Relaxed structures: HfTi3N4

In HfTi3N4, one N atom in 16 (next to 1 Hf and 5 Ti) was replaced by B or C. All runs used one cell of 32 atoms, in which the atoms and the lattice relaxed.

HfTi3N4 (I4/mmm), relaxed in r2SCAN (VASP):
{"group": "I4/mmm", "cell": {"a": 4.325, "c": 8.647}, "sites": [["Hf", "2a", 0, 0, 0], ["N", "4c", 0, 0.5, 0], ["N", "4e", 0, 0, 0.2527], ["Ti", "2b", 0, 0, 0.5], ["Ti", "4d", 0, 0.5, 0.25]]}

HfTi3N4 (I4/mmm), relaxed in PBEsol (VASP):
{"group": "I4/mmm", "cell": {"a": 4.295, "c": 8.583}, "sites": [["Hf", "2a", 0, 0, 0], ["N", "4c", 0, 0.5, 0], ["N", "4e", 0, 0, 0.2536], ["Ti", "2b", 0, 0, 0.5], ["Ti", "4d", 0, 0.5, 0.25]]}

B substituting for N (next to 1 Hf and 5 Ti) in HfTi3N4 (I4/mmm), 1 in 16, relaxed in r2SCAN (VASP):
{"group": "I4mm", "cell": {"a": 6.137, "c": 17.354}, "sites": [["B", "2a", 0, 0, 0.6276], ["Hf", "2a", 0, 0, 0.0015], ["Hf", "2a", 0, 0, 0.499], ["Hf", "4b", 0, 0.5, 0.2507], ["N", "2a", 0, 0, 0.1262], ["N", "2a", 0, 0, 0.3726], ["N", "2a", 0, 0, 0.8751], ["N", "4b", 0, 0.5, 0.124], ["N", "4b", 0, 0.5, 0.376], ["N", "8c", 0.2484, 0.2484, 0.2504], ["N", "8c", 0.2489, 0.2489, 0.9995], ["Ti", "2a", 0, 0, 0.2484], ["Ti", "2a", 0, 0, 0.751], ["Ti", "4b", 0, 0.5, 0.4981], ["Ti", "8c", 0.2476, 0.2476, 0.6251], ["Ti", "8c", 0.2499, 0.2499, 0.8752]]}

B substituting for N (next to 1 Hf and 5 Ti) in HfTi3N4 (I4/mmm), 1 in 16, relaxed in PBEsol (VASP):
{"group": "I4mm", "cell": {"a": 6.096, "c": 17.223}, "sites": [["B", "2a", 0, 0, 0.6279], ["Hf", "2a", 0, 0, 0.0008], ["Hf", "2a", 0, 0, 0.4982], ["Hf", "4b", 0, 0.5, 0.2502], ["N", "2a", 0, 0, 0.1265], ["N", "2a", 0, 0, 0.3721], ["N", "2a", 0, 0, 0.8745], ["N", "4b", 0, 0.5, 0.1234], ["N", "4b", 0, 0.5, 0.3765], ["N", "8c", 0.2487, 0.2487, 0.2503], ["N", "8c", 0.2492, 0.2492, 0.9996], ["Ti", "2a", 0, 0, 0.2491], ["Ti", "2a", 0, 0, 0.752], ["Ti", "4b", 0, 0.5, 0.499], ["Ti", "8c", 0.2495, 0.2495, 0.6251], ["Ti", "8c", 0.2498, 0.2498, 0.8751]]}

C substituting for N (next to 1 Hf and 5 Ti) in HfTi3N4 (I4/mmm), 1 in 16, relaxed in r2SCAN (VASP):
{"group": "I4mm", "cell": {"a": 6.124, "c": 17.318}, "sites": [["C", "2a", 0, 0, 0.6267], ["Hf", "2a", 0, 0, 0.0016], ["Hf", "2a", 0, 0, 0.5], ["Hf", "4b", 0, 0.5, 0.2505], ["N", "2a", 0, 0, 0.1264], ["N", "2a", 0, 0, 0.373], ["N", "2a", 0, 0, 0.8746], ["N", "4b", 0, 0.5, 0.1239], ["N", "4b", 0, 0.5, 0.3762], ["N", "8c", 0.2492, 0.2492, 0.2502], ["N", "8c", 0.2493, 0.2493, 0.9998], ["Ti", "2a", 0, 0, 0.2486], ["Ti", "2a", 0, 0, 0.7489], ["Ti", "4b", 0, 0.5, 0.4989], ["Ti", "8c", 0.2452, 0.2452, 0.6252], ["Ti", "8c", 0.25, 0.25, 0.3751]]}

C substituting for N (next to 1 Hf and 5 Ti) in HfTi3N4 (I4/mmm), 1 in 16, relaxed in PBEsol (VASP):
{"group": "I4mm", "cell": {"a": 6.083, "c": 17.186}, "sites": [["C", "2a", 0, 0, 0.6271], ["Hf", "2a", 0, 0, 0.0012], ["Hf", "2a", 0, 0, 0.4996], ["Hf", "4b", 0, 0.5, 0.2502], ["N", "2a", 0, 0, 0.1268], ["N", "2a", 0, 0, 0.3725], ["N", "2a", 0, 0, 0.8741], ["N", "4b", 0, 0.5, 0.1234], ["N", "4b", 0, 0.5, 0.3767], ["N", "8c", 0.2494, 0.2494, 0.2501], ["N", "8c", 0.2495, 0.2495, 0.9999], ["Ti", "2a", 0, 0, 0.249], ["Ti", "2a", 0, 0, 0.7495], ["Ti", "4b", 0, 0.5, 0.4994], ["Ti", "8c", 0.2462, 0.2462, 0.6252], ["Ti", "8c", 0.25, 0.25, 0.3751]]}
